Relaxed structures: Mo7W

A uniaxial stress strained Mo7W along [001]. Positive strain is tensile. The atoms and the rest of the lattice relaxed, so that the only stress is the imposed one.

Mo7W (Im-3m), relaxed in PBEsol (VASP):
{"group": "Im-3m", "cell": {"a": 6.268}, "sites": [["Mo", "6b", 0, 0, 0.5], ["Mo", "8c", 0.25, 0.25, 0.25], ["W", "2a", 0, 0, 0]]}

Mo7W (Im-3m), -1% uniaxial strain along [001], relaxed in PBEsol (VASP):
{"group": "I4/mmm", "cell": {"a": 6.284, "c": 6.205}, "sites": [["Mo", "2a", 0, 0, 0], ["Mo", "4c", 0, 0.5, 0], ["Mo", "8f", 0.25, 0.25, 0.25], ["W", "2b", 0, 0, 0.5]]}

Mo7W (Im-3m), -2% uniaxial strain along [001], relaxed in PBEsol (VASP):
{"group": "I4/mmm", "cell": {"a": 6.302, "c": 6.143}, "sites": [["Mo", "2a", 0, 0, 0], ["Mo", "4c", 0, 0.5, 0], ["Mo", "8f", 0.25, 0.25, 0.25], ["W", "2b", 0, 0, 0.5]]}

Mo7W (Im-3m), -3% uniaxial strain along [001], relaxed in PBEsol (VASP):
{"group": "I4/mmm", "cell": {"a": 6.319, "c": 6.08}, "sites": [["Mo", "2a", 0, 0, 0], ["Mo", "4c", 0, 0.5, 0], ["Mo", "8f", 0.25, 0.25, 0.25], ["W", "2b", 0, 0, 0.5]]}

Mo7W (Im-3m), -3% uniaxial strain along [001], other dimensions held, relaxed in PBEsol (VASP):
{"group": "I4/mmm", "cell": {"a": 6.268, "c": 6.08}, "sites": [["Mo", "2a", 0, 0, 0], ["Mo", "4c", 0, 0.5, 0], ["Mo", "8f", 0.25, 0.25, 0.25], ["W", "2b", 0, 0, 0.5]]}
